Relaxed structures: RbCdF3

In RbCdF3, every Cd atom was replaced by Mg, Ca or Zn. Each began in the structure of RbCdF3, and the atoms and the lattice relaxed within its symmetry.

RbCdF3 (Pm-3m), relaxed in r2SCAN (our DFT code):
{"group": "Pm-3m", "cell": {"a": 4.415}, "sites": [["Cd", "1b", 0.5, 0.5, 0.5], ["F", "3c", 0, 0.5, 0.5], ["Rb", "1a", 0, 0, 0]]}

RbCdF3 (Pm-3m), relaxed in LDA+U (VASP):
{"group": "Pm-3m", "cell": {"a": 4.343}, "sites": [["Cd", "1b", 0.5, 0.5, 0.5], ["F", "3c", 0, 0.5, 0.5], ["Rb", "1a", 0, 0, 0]]}

RbCdF3 (Pm-3m), relaxed in rSCAN (GPAW):
{"group": "Pm-3m", "cell": {"a": 4.401}, "sites": [["Cd", "1b", 0.5, 0.5, 0.5], ["F", "3c", 0, 0.5, 0.5], ["Rb", "1a", 0, 0, 0]]}

RbMgF3 (Pm-3m), relaxed in LDA+U (VASP):
{"group": "Pm-3m", "cell": {"a": 3.979}, "sites": [["F", "3c", 0, 0.5, 0.5], ["Mg", "1b", 0.5, 0.5, 0.5], ["Rb", "1a", 0, 0, 0]]}

RbMgF3 (Pm-3m), relaxed in rSCAN (GPAW):
{"group": "Pm-3m", "cell": {"a": 4.049}, "sites": [["F", "3c", 0, 0.5, 0.5], ["Mg", "1b", 0.5, 0.5, 0.5], ["Rb", "1a", 0, 0, 0]]}

RbCaF3 (Pm-3m), relaxed in r2SCAN (our DFT code):
{"group": "Pm-3m", "cell": {"a": 4.45}, "sites": [["Ca", "1b", 0.5, 0.5, 0.5], ["F", "3c", 0, 0.5, 0.5], ["Rb", "1a", 0, 0, 0]]}

RbCaF3 (Pm-3m), relaxed in LDA+U (VASP):
{"group": "Pm-3m", "cell": {"a": 4.356}, "sites": [["Ca", "1b", 0.5, 0.5, 0.5], ["F", "3c", 0, 0.5, 0.5], ["Rb", "1a", 0, 0, 0]]}

RbCaF3 (Pm-3m), relaxed in rSCAN (GPAW):
{"group": "Pm-3m", "cell": {"a": 4.439}, "sites": [["Ca", "1b", 0.5, 0.5, 0.5], ["F", "3c", 0, 0.5, 0.5], ["Rb", "1a", 0, 0, 0]]}

RbZnF3 (Pm-3m), relaxed in LDA+U (VASP):
{"group": "Pm-3m", "cell": {"a": 3.978}, "sites": [["F", "3c", 0, 0.5, 0.5], ["Rb", "1a", 0, 0, 0], ["Zn", "1b", 0.5, 0.5, 0.5]]}

RbZnF3 (Pm-3m), relaxed in rSCAN (GPAW):
{"group": "Pm-3m", "cell": {"a": 4.094}, "sites": [["F", "3c", 0, 0.5, 0.5], ["Rb", "1a", 0, 0, 0], ["Zn", "1b", 0.5, 0.5, 0.5]]}

RbZnF3 (Pm-3m), held on the lattice of RbCdF3, relaxed in r2SCAN (our DFT code):
{"group": "Pm-3m", "cell": {"a": 4.415}, "sites": [["F", "3c", 0, 0.5, 0.5], ["Rb", "1a", 0, 0, 0], ["Zn", "1b", 0.5, 0.5, 0.5]]}

RbZnF3 (Pm-3m), held on the lattice of RbCdF3, relaxed in PBEsol (our DFT code):
{"group": "Pm-3m", "cell": {"a": 4.411}, "sites": [["F", "3c", 0, 0.5, 0.5], ["Rb", "1a", 0, 0, 0], ["Zn", "1b", 0.5, 0.5, 0.5]]}

RbZnF3 (Pm-3m), held on the lattice of RbCdF3, relaxed in LDA+U (VASP):
{"group": "Pm-3m", "cell": {"a": 4.343}, "sites": [["F", "3c", 0, 0.5, 0.5], ["Rb", "1a", 0, 0, 0], ["Zn", "1b", 0.5, 0.5, 0.5]]}

RbZnF3 (Pm-3m), held on the lattice of RbCdF3, relaxed in rSCAN (GPAW):
{"group": "Pm-3m", "cell": {"a": 4.401}, "sites": [["F", "3c", 0, 0.5, 0.5], ["Rb", "1a", 0, 0, 0], ["Zn", "1b", 0.5, 0.5, 0.5]]}
